Relaxed structures: BaNiO3

Biaxial strain was applied to BaNiO3 in the (0001) plane. Positive strain is tensile. The atoms and the rest of the lattice relaxed, so that the only stress is the imposed one.

BaNiO3 (P63/mmc), -2% biaxial strain in the (0001) plane, relaxed in HSE06 (VASP):
{"group": "P6_3/mmc", "cell": {"a": 5.531, "c": 4.804}, "sites": [["Ba", "2c", "1/3", "2/3", 0.25], ["Ni", "2a", 0, 0, 0], ["O", "6h", 0.1477, 0.2954, 0.75]]}

BaNiO3 (P63/mmc), -2% biaxial strain in the (0001) plane, relaxed in PBEsol (VASP):
{"group": "P6_3/mmc", "cell": {"a": 5.472, "c": 4.81}, "sites": [["Ba", "2c", "1/3", "2/3", 0.25], ["Ni", "2a", 0, 0, 0], ["O", "6h", 0.1508, 0.3016, 0.75]]}

BaNiO3 (P63/mmc), -2% biaxial strain in the (0001) plane, relaxed in r2SCAN (VASP):
{"group": "P6_3/mmc", "cell": {"a": 5.535, "c": 4.813}, "sites": [["Ba", "2c", "1/3", "2/3", 0.25], ["Ni", "2a", 0, 0, 0], ["O", "6h", 0.1493, 0.2986, 0.75]]}

BaNiO3 (P63/mmc), -1% biaxial strain in the (0001) plane, relaxed in HSE06 (VASP):
{"group": "P6_3/mmc", "cell": {"a": 5.587, "c": 4.79}, "sites": [["Ba", "2c", "1/3", "2/3", 0.25], ["Ni", "2a", 0, 0, 0], ["O", "6h", 0.1467, 0.2933, 0.75]]}

BaNiO3 (P63/mmc), -1% biaxial strain in the (0001) plane, relaxed in PBEsol (VASP):
{"group": "P6_3/mmc", "cell": {"a": 5.528, "c": 4.794}, "sites": [["Ba", "2c", "1/3", "2/3", 0.25], ["Ni", "2a", 0, 0, 0], ["O", "6h", 0.1498, 0.2996, 0.75]]}

BaNiO3 (P63/mmc), -1% biaxial strain in the (0001) plane, relaxed in r2SCAN (VASP):
{"group": "P6_3/mmc", "cell": {"a": 5.591, "c": 4.798}, "sites": [["Ba", "2c", "1/3", "2/3", 0.25], ["Ni", "2a", 0, 0, 0], ["O", "6h", 0.1483, 0.2966, 0.75]]}

BaNiO3 (P63/mmc), +1% biaxial strain in the (0001) plane, relaxed in HSE06 (VASP):
{"group": "P6_3/mmc", "cell": {"a": 5.7, "c": 4.767}, "sites": [["Ba", "2c", "1/3", "2/3", 0.25], ["Ni", "2a", 0, 0, 0], ["O", "6h", 0.1446, 0.2893, 0.75]]}

BaNiO3 (P63/mmc), +1% biaxial strain in the (0001) plane, relaxed in PBEsol (VASP):
{"group": "P6_3/mmc", "cell": {"a": 5.64, "c": 4.763}, "sites": [["Ba", "2c", "1/3", "2/3", 0.25], ["Ni", "2a", 0, 0, 0], ["O", "6h", 0.1479, 0.2957, 0.75]]}

BaNiO3 (P63/mmc), +2% biaxial strain in the (0001) plane, relaxed in HSE06 (VASP):
{"group": "P6_3/mmc", "cell": {"a": 5.757, "c": 4.757}, "sites": [["Ba", "2c", "1/3", "2/3", 0.25], ["Ni", "2a", 0, 0, 0], ["O", "6h", 0.1436, 0.2873, 0.75]]}

BaNiO3 (P63/mmc), +2% biaxial strain in the (0001) plane, relaxed in PBEsol (VASP):
{"group": "P6_3/mmc", "cell": {"a": 5.696, "c": 4.75}, "sites": [["Ba", "2c", "1/3", "2/3", 0.25], ["Ni", "2a", 0, 0, 0], ["O", "6h", 0.1469, 0.2937, 0.75]]}

BaNiO3 (P63/mmc), +2% biaxial strain in the (0001) plane, other dimensions held, relaxed in HSE06 (VASP):
{"group": "P6_3/mmc", "cell": {"a": 5.757, "c": 4.779}, "sites": [["Ba", "2c", "1/3", "2/3", 0.25], ["Ni", "2a", 0, 0, 0], ["O", "6h", 0.1434, 0.2869, 0.75]]}

BaNiO3 (P63/mmc), +2% biaxial strain in the (0001) plane, other dimensions held, relaxed in PBEsol (VASP):
{"group": "P6_3/mmc", "cell": {"a": 5.696, "c": 4.778}, "sites": [["Ba", "2c", "1/3", "2/3", 0.25], ["Ni", "2a", 0, 0, 0], ["O", "6h", 0.1466, 0.2932, 0.75]]}

BaNiO3 (P63/mmc), +2% biaxial strain in the (0001) plane, other dimensions held, relaxed in r2SCAN (VASP):
{"group": "P6_3/mmc", "cell": {"a": 5.761, "c": 4.784}, "sites": [["Ba", "2c", "1/3", "2/3", 0.25], ["Ni", "2a", 0, 0, 0], ["O", "6h", 0.1451, 0.2902, 0.75]]}
